Relaxed structures: HfMoN2

Superlattices of HfMoN2 and ZrMoN2 were built with (0001) interfaces. Each has n planes of Hf and then n of Zr, and n was varied. Each stands free: its atoms and lattice relaxed, so the two kinds of layer share one in-plane lattice. The two pure crystals are given unstrained, in the same structure.

HfZrMo2N4 (P-6m2), 2 + 2 superlattice, relaxed in PBE (VASP):
{"group": "P-6m2", "cell": {"a": 2.964, "c": 23.402}, "sites": [["Hf", "2i", "2/3", "1/3", 0.3758], ["Mo", "1e", "2/3", "1/3", 0], ["Mo", "1f", "2/3", "1/3", 0.5], ["Mo", "2i", "2/3", "1/3", 0.2514], ["N", "2h", "1/3", "2/3", 0.0565], ["N", "2h", "1/3", "2/3", 0.1951], ["N", "2h", "1/3", "2/3", 0.309], ["N", "2h", "1/3", "2/3", 0.4425], ["Zr", "2i", "2/3", "1/3", 0.1258]]}
